Relaxed structures: NbO

In NbO, one O atom in 12 was replaced by B, N or Se. All runs used one cell of 24 atoms, in which the atoms and the lattice relaxed.

B substituting for O in NbO (Pm-3m), 1 in 12, relaxed in PBEsol:
{"group": "I4/mmm", "cell": {"a": 8.453, "c": 8.383}, "sites": [["B", "2a", 0, 0, 0], ["Nb", "8f", 0.25, 0.25, 0.25], ["Nb", "8i", 0, 0.251, 0], ["Nb", "8j", 0, 0.2492, 0.5], ["O", "2b", 0, 0, 0.5], ["O", "4c", 0, 0.5, 0], ["O", "16n", 0, 0.2558, 0.2528]]}

N substituting for O in NbO (Pm-3m), 1 in 12, relaxed in PBEsol:
{"group": "I4/mmm", "cell": {"a": 8.38, "c": 8.397}, "sites": [["N", "2a", 0, 0, 0], ["Nb", "8f", 0.25, 0.25, 0.25], ["Nb", "8i", 0, 0.2455, 0], ["Nb", "8j", 0, 0.2509, 0.5], ["O", "2b", 0, 0, 0.5], ["O", "4c", 0, 0.5, 0], ["O", "16n", 0, 0.2515, 0.2511]]}

Se substituting for O in NbO (Pm-3m), 1 in 12, relaxed in PBEsol:
{"group": "I4mm", "cell": {"a": 8.607, "c": 8.35}, "sites": [["Nb", "8c", 0.2482, 0.2482, 0.4994], ["Nb", "8d", 0, 0.2466, 0.7563], ["Nb", "8d", 0, 0.2705, 0.2589], ["O", "2a", 0, 0, 0.7565], ["O", "4b", 0, 0.5, 0.2479], ["O", "8d", 0, 0.2496, 0.5059], ["O", "8d", 0, 0.2681, 0.0016], ["Se", "2a", 0, 0, 0.1834]]}
